Relaxed structures: NbRu2Al

One point defect at a time was put into NbRu2Al: Nb-on-Al antisite; Ru-on-Al antisite; Nb vacancy. The perfect cell has 32 atoms. Its lattice was held, and the atoms relaxed.

A neutral Nb-on-Al antisite in NbRu2Al (Fm-3m), 32-atom cell, relaxed in r2SCAN (VASP):
{"group": "Fm-3m", "cell": {"a": 12.311}, "sites": [["Al", "4b", 0, 0, 0.5], ["Al", "24d", 0, 0.25, 0.25], ["Nb", "4a", 0, 0, 0], ["Nb", "8c", 0.25, 0.25, 0.25], ["Nb", "24e", 0, 0, 0.253], ["Ru", "32f", 0.1254, 0.1254, 0.1254], ["Ru", "32f", 0.1255, 0.1255, 0.3745]]}

A neutral Nb-on-Al antisite in NbRu2Al (Fm-3m), 32-atom cell, relaxed in LDA (GPAW):
{"group": "Fm-3m", "cell": {"a": 12.159}, "sites": [["Al", "4b", 0, 0, 0.5], ["Al", "24d", 0, 0.25, 0.25], ["Nb", "4a", 0, 0, 0], ["Nb", "8c", 0.25, 0.25, 0.25], ["Nb", "24e", 0, 0, 0.253], ["Ru", "32f", 0.1253, 0.1253, 0.1253], ["Ru", "32f", 0.1255, 0.1255, 0.3745]]}

A neutral Ru-on-Al antisite in NbRu2Al (Fm-3m), 32-atom cell, relaxed in r2SCAN (VASP):
{"group": "Fm-3m", "cell": {"a": 12.311}, "sites": [["Al", "4b", 0, 0, 0.5], ["Al", "24d", 0, 0.25, 0.25], ["Nb", "8c", 0.25, 0.25, 0.25], ["Nb", "24e", 0, 0, 0.2473], ["Ru", "4a", 0, 0, 0], ["Ru", "32f", 0.1251, 0.1251, 0.3749], ["Ru", "32f", 0.1267, 0.1267, 0.1267]]}

A neutral Ru-on-Al antisite in NbRu2Al (Fm-3m), 32-atom cell, relaxed in LDA (GPAW):
{"group": "Fm-3m", "cell": {"a": 12.159}, "sites": [["Al", "4b", 0, 0, 0.5], ["Al", "24d", 0, 0.25, 0.25], ["Nb", "8c", 0.25, 0.25, 0.25], ["Nb", "24e", 0, 0, 0.2468], ["Ru", "4a", 0, 0, 0], ["Ru", "32f", 0.1252, 0.1252, 0.3748], ["Ru", "32f", 0.1268, 0.1268, 0.1268]]}

A neutral Nb vacancy in NbRu2Al (Fm-3m), 32-atom cell, relaxed in r2SCAN (VASP):
{"group": "Fm-3m", "cell": {"a": 12.311}, "sites": [["Al", "8c", 0.25, 0.25, 0.25], ["Al", "24e", 0, 0, 0.2535], ["Nb", "4a", 0, 0, 0], ["Nb", "24d", 0, 0.25, 0.25], ["Ru", "32f", 0.1242, 0.1242, 0.1242], ["Ru", "32f", 0.1247, 0.1247, 0.3753]]}

A neutral Nb vacancy in NbRu2Al (Fm-3m), 32-atom cell, relaxed in LDA (GPAW):
{"group": "Fm-3m", "cell": {"a": 12.159}, "sites": [["Al", "8c", 0.25, 0.25, 0.25], ["Al", "24e", 0, 0, 0.2541], ["Nb", "4a", 0, 0, 0], ["Nb", "24d", 0, 0.25, 0.25], ["Ru", "32f", 0.1241, 0.1241, 0.1241], ["Ru", "32f", 0.1249, 0.1249, 0.3751]]}
